Relaxed structures: GdPt2

In GdPt2, every Pt atom was replaced by Mn, Co or Ni. Each began in the structure of GdPt2, and the atoms and the lattice relaxed within its symmetry.

GdMn2 (F-43m), spin-polarized, not the ground state, relaxed in PBEsol (VASP):
{"group": "F-43m", "cell": {"a": 7.151}, "sites": [["Gd", "4a", 0, 0, 0], ["Gd", "4d", 0.25, 0.25, 0.75], ["Mn", "16e", 0.1244, 0.1244, 0.3756]]}

GdCo2 (F-43m), spin-polarized, relaxed in PBEsol (VASP):
{"group": "F-43m", "cell": {"a": 7.021}, "sites": [["Co", "16e", 0.1249, 0.1249, 0.3751], ["Gd", "4a", 0, 0, 0], ["Gd", "4d", 0.25, 0.25, 0.75]]}
